Hexagonal InSeBr from first principles

This crystal was built from BiSeBr (P63mc) by replacing Bi by In.

We optimised the atoms and lattice with plane-wave HSE06+D3 in VASP, keeping the symmetry. We then ran RPA@r2SCAN (VASP) on the result. For comparison we relaxed it with r2SCAN+D3(BJ) (VASP).

Computing times, on virtual CPUs of a shared Intel Xeon server
Method | k-points | One run
HSE06+D3 (VASP) | 3×3×1 | not given
r2SCAN+D3(BJ) (VASP) | 8×8×2 | not given
r2SCAN+D4 (VASP) | 8×8×2 | not given
DD-r2SCANH (VASP) | 5×5×1 | not given
G0W0@LDA (ABINIT) | 4×4×1 | 34 min on 8 CPUs
RPA@r2SCAN (VASP) | n/a | not given
One run is the wall time to compute the 6-atom cell from scratch, at fixed geometry with those k-points, plus any analysis of its bands, orbitals and charges, which differs between methods. One run of DD-r2SCANH (VASP) leaves out the run for its permittivity. Semilocal runs correct the energies, forces and stresses of HSE06+D3 (VASP) for a coarse k-mesh, and a single run's time leaves them out. The RPA's time for a cell covers about twenty starts of its program, on the primitive cell and several k-meshes, which count as one run.

The formation energy's elemental references include the Br2 molecule. The RPA's numerical error is about 5 meV per atom in a crystal with a clear gap and 15 in one without, or at times three times that, so it doesn't resolve smaller differences. HSE06+D3 (VASP): In tests on layered crystals, this functional mostly had a layer's own lattice within 1%, but put the layers 2 to 3% too far apart. The HSE06+D3 k-mesh is coarse, which can put its gap about 0.1 eV off.

The crystal is hexagonal (P63mc). Its primitive cell in extended XYZ format, in Å:
6
Lattice="3.9496 0 0 -1.9748 3.4205 0 0 0 12.8546" pbc="T T T"
Se 0 2.28 5.067
Se 1.975 1.14 11.494
Br 0 0 1.749
Br 0 0 8.176
In 0 2.28 12.796
In 1.975 1.14 6.369

Band gap (eV): HSE06+D3 gives 2.66, r2SCAN+D3(BJ) gives 2.05
Formation energy (eV/atom): r2SCAN+D3(BJ) gives −0.926, RPA@r2SCAN gives −0.851
Volume per atom (Å³): HSE06+D3 gives 28.94, r2SCAN+D3(BJ) gives 28.38
Harmonic-mean electron mass (m_e): r2SCAN+D3(BJ) gives 0.506

In HSE06+D3 the valence edge is mainly Se p. Rev-vdW-DF2 in the program VASP disagrees on the harmonic-mean electron mass, giving 0.172 m_e. The machine-learned potential PET-OMAD-S+D3(BJ) disagrees on the volume per atom, giving 26.19 Å³.

At 0 K, HSE06+D3 finds it unstable against strain, though rev-vdW-DF2 in the program VASP finds no imaginary vibration at the zone centre.